Relaxed structures: RhPd4Ni4

The outermost plane of Ni on both faces of a (100) film of RhPd4Ni4 was replaced by Co, Pt or Au. The film has 18 atoms in its cell. They relaxed, at the in-plane lattice that an earlier step gave it.

A (100) film of RhPd4Ni4, about 8 Å thick (on the ordered crystal's own axes), spin-polarized, relaxed in PBEsol:
18
Lattice="7.9323 0 0 0 3.6576 0 0 0 19.7386" pbc="T T F"
Pd 0 0 6.539
Ni 2.723 0 6.776
Ni 5.21 0 6.776
Rh 3.966 1.829 7.802
Pd 1.37 1.829 7.899
Pd 6.562 1.829 7.899
Ni 2.662 0 9.185
Ni 5.27 0 9.185
Pd 0 0 9.305
Pd 3.966 1.829 10.434
Ni 1.304 1.829 10.553
Ni 6.628 1.829 10.553
Pd 2.596 0 11.84
Pd 5.336 0 11.84
Rh 0 0 11.936
Ni 1.244 1.829 12.962
Ni 6.689 1.829 12.962
Pd 3.966 1.829 13.199

A (100) film of RhPd4Ni4, about 8 Å thick (on the ordered crystal's own axes), with Co for the outermost Ni, spin-polarized, relaxed in PBEsol:
18
Lattice="7.9323 0 0 0 3.6576 0 0 0 19.6598" pbc="T T F"
Pd 0 0 6.466
Co 2.741 0 6.749
Co 5.192 0 6.749
Pd 1.372 1.829 7.82
Rh 3.966 1.829 7.781
Pd 6.56 1.829 7.82
Pd 0 0 9.238
Ni 2.65 0 9.157
Ni 5.282 0 9.157
Pd 3.966 1.829 10.421
Ni 1.316 1.829 10.503
Ni 6.616 1.829 10.503
Pd 2.594 0 11.84
Pd 5.338 0 11.84
Rh 0 0 11.878
Co 1.226 1.829 12.911
Co 6.707 1.829 12.911
Pd 3.966 1.829 13.193

A (100) film of RhPd4Ni4, about 8 Å thick (on the ordered crystal's own axes), with Pt for the outermost Ni, spin-polarized, relaxed in PBEsol:
18
Lattice="7.9323 0 0 0 3.6576 0 0 0 19.6598" pbc="T T F"
Pd 0 0 6.417
Pt 2.645 0 6.502
Pt 5.288 0 6.502
Rh 3.966 1.829 7.761
Pd 1.336 1.829 7.89
Pd 6.596 1.829 7.89
Ni 2.677 0 9.121
Ni 5.256 0 9.121
Pd 0 0 9.28
Pd 3.966 1.829 10.38
Ni 1.289 1.829 10.539
Ni 6.643 1.829 10.539
Pd 2.63 0 11.769
Pd 5.302 0 11.769
Rh 0 0 11.899
Pt 1.321 1.829 13.158
Pd 3.966 1.829 13.243
Pt 6.611 1.829 13.158

A (100) film of RhPd4Ni4, about 8 Å thick (on the ordered crystal's own axes), with Au for the outermost Ni, spin-polarized, relaxed in PBEsol:
18
Lattice="7.9323 0 0 0 3.6576 0 0 0 19.6598" pbc="T T F"
Au 2.636 0 6.285
Au 5.296 0 6.285
Pd 0 0 6.416
Rh 3.966 1.829 7.836
Pd 1.362 1.829 7.856
Pd 6.571 1.829 7.856
Ni 2.683 0 9.131
Ni 5.249 0 9.131
Pd 0 0 9.232
Pd 3.966 1.829 10.428
Ni 1.283 1.829 10.529
Ni 6.649 1.829 10.529
Rh 0 0 11.824
Pd 2.604 0 11.804
Pd 5.328 0 11.804
Pd 3.966 1.829 13.244
Au 1.33 1.829 13.375
Au 6.602 1.829 13.375
